Crystal record: ZnGe2SnO5 (P3m1)

The starting structure is that of Ge2Sb2Te5 (P-3m1), with Sb replaced by equal parts of Zn and Sn and Te replaced by O in one ordered arrangement.

Method
We optimised the atoms and lattice with plane-wave rVV10 in our DFT code, keeping the symmetry.

Computing times, on virtual CPUs of a shared Intel Xeon (Granite Rapids) server
Method | k-points | One run
rVV10 (our DFT code) | 11×11×2 | 1.8 min on 1 CPU
r2SCAN+rVV10 (VASP) | 11×11×2 | not given
HSE06 (VASP) | 6×6×1 | not given
One run is the wall time to compute the 9-atom cell from scratch, at fixed geometry with those k-points, plus any analysis of its bands, orbitals and charges, which differs between methods.

The geometry comes from the rVV10 functional, which tends to make lattice constants too large, by up to about 3%.

Properties
Property | rVV10
Formation energy (eV/atom) | −1.263
Volume per atom (Å³) | 15.07

It has no band gap in rVV10.

Structure
Trigonal, P3m1 (No. 156), with a = 3.243 Å, c = 14.890 Å
O 1a (0, 0, 0.0296), 1c (2/3, 1/3, 0.7814), 1b (1/3, 2/3, 0.2785), 1b (1/3, 2/3, 0.6014), 1c (2/3, 1/3, 0.4170)
Zn 1a (0, 0, 0.6095)
Ge 1b (1/3, 2/3, 0.8422), 1c (2/3, 1/3, 0.0909)
Sn 1a (0, 0, 0.3494)

Zn has 3 O at 1.88 Å; Sn has 6 O at 2.13 to 2.15 Å; Ge has 3 O at 2.08 Å.